Relaxed structures: ZnIn2Te4

In ZnIn2Te4, a fraction x of the In atoms was replaced by Ga. Every composition used one cell of 7 atoms with 2 of these sites, and the atoms and the lattice relaxed.

ZnIn2Te4 (I-4), relaxed in WC (GPAW):
{"group": "I-4", "cell": {"a": 6.083, "c": 12.26}, "sites": [["In", "2b", 0, 0, 0.5], ["In", "2d", 0, 0.5, 0.75], ["Te", "8g", 0.2072, 0.7303, 0.1342], ["Zn", "2a", 0, 0, 0]]}

ZnInGaTe4 (I-4), relaxed in WC (GPAW):
{"group": "I-4", "cell": {"a": 5.968, "c": 12.119}, "sites": [["Ga", "2b", 0, 0, 0.5], ["In", "2d", 0, 0.5, 0.75], ["Te", "8g", 0.2163, 0.2825, 0.3703], ["Zn", "2a", 0, 0, 0]]}

ZnGa2Te4 (I-4), relaxed in WC (GPAW):
{"group": "I-4", "cell": {"a": 5.92, "c": 11.778}, "sites": [["Ga", "2b", 0, 0, 0.5], ["Ga", "2d", 0, 0.5, 0.75], ["Te", "8g", 0.2287, 0.271, 0.3649], ["Zn", "2a", 0, 0, 0]]}
